Relaxed structures: In2ClBr

Sheets with different numbers of (001) layers were taken from layered In2ClBr, stacked as in the bulk. Indices refer to the conventional cell of the ordered crystal (Amm2). Each sheet stands free in vacuum, and its atoms and in-plane lattice relaxed.

In2ClBr (Amm2), relaxed in rev-vdW-DF2 (VASP):
{"group": "Amm2", "cell": {"a": 4.563, "b": 4.419, "c": 12.213}, "sites": [["Br", "2b", 0.5, 0, 0.1474], ["Cl", "2a", 0, 0, 0.8471], ["In", "2a", 0, 0, 0.6115], ["In", "2b", 0.5, 0, 0.3939]]}

A sheet of In2ClBr (Amm2), 1 layer, relaxed in rev-vdW-DF2 (VASP):
4
Lattice="4.4642 0 0 0 4.4642 0 0 0 16.4303" pbc="T T F"
In 2.232 2.232 6.474
Cl 0 0 7.111
Br 2.232 2.232 9.434
In 0 0 10.005

A sheet of In2ClBr (Amm2), 2 layers, relaxed in rev-vdW-DF2 (VASP):
8
Lattice="4.4371 0 0 0 4.5198 0 0 0 22.6958" pbc="T T F"
In 2.219 2.26 6.556
Cl 0 0 7.147
Br 2.219 2.26 9.529
In 0 0 10.051
In 0 2.26 12.704
Cl 2.219 0 13.264
Br 0 2.26 15.679
In 2.219 0 16.176

A sheet of In2ClBr (Amm2), 3 layers, relaxed in rev-vdW-DF2 (VASP):
12
Lattice="4.4268 0 0 0 4.5321 0 0 0 28.9612" pbc="T T F"
In 2.213 2.266 6.622
Cl 0 0 7.214
Br 2.213 2.266 9.593
In 0 0 10.118
In 0 2.266 12.771
Cl 2.213 0 13.313
Br 0 2.266 15.752
In 2.213 0 16.239
In 2.213 2.266 18.909
Cl 0 0 19.465
Br 2.213 2.266 21.881
In 0 0 22.377
